BaW3Se3 (P63/m)

This crystal was modelled from BaMo3Se3 (P63/m) by replacing Mo by W.

The geometry is from r2SCAN (VASP, 520 eV cutoff) under symmetry constraints. Values from PBEsol (GPAW), the machine-learned potential PET-MAD-S 1.6 and optPBE-vdW (VASP) follow a separate relaxation.

Computing times, on virtual CPUs of a shared Intel Xeon server
Method | k-points | One run
r2SCAN (VASP) | 4×4×7 | not given
r2SCAN (GPAW) | 4×4×7 | 2.4 min on 8 CPUs
PBEsol (GPAW) | 4×4×7 | 3.4 min on 2 CPUs
optPBE-vdW (VASP) | 4×4×7 | not given
TPSS (VASP) | 4×4×7 | not given
PET-MAD-S 1.6 | n/a | under 1 s on 1 CPU
One run is the wall time to compute the 14-atom cell from scratch, at fixed geometry with those k-points, plus any analysis of its bands, orbitals and charges, which differs between methods.

optPBE-vdW is a nonlocal van der Waals functional whose exchange was fitted to molecular dimers. The density of states is a broadened average over interpolated bands, and can be 20% or more from the value at the Fermi level itself.

Formation energy (eV/atom): r2SCAN gives −0.719, PBEsol gives −0.630, PET-MAD-S 1.6 gives −0.748, optPBE-vdW gives −0.622
Volume per atom (Å³): r2SCAN gives 22.88, PBEsol gives 21.92, PET-MAD-S 1.6 gives 22.83, optPBE-vdW gives 23.21
Bulk modulus (GPa): PET-MAD-S 1.6 gives 54
Density of states within 0.4 eV of E_F (states/eV per atom): r2SCAN gives 0.34, PBEsol gives 0.36, optPBE-vdW gives 0.38

It has no band gap in r2SCAN, and the states at the Fermi level are mainly W d.

At 0 K, PET-MAD-S 1.6 finds no imaginary vibration in a supercell of 56 atoms.

The crystal is hexagonal, P63/m (No. 176), with a = 9.084 Å, c = 4.482 Å. Its sites are Se 6h (0.3754, 0.3027, 1/4); W 6h (0.0364, 0.1843, 1/4); Ba 2c (1/3, 2/3, 1/4).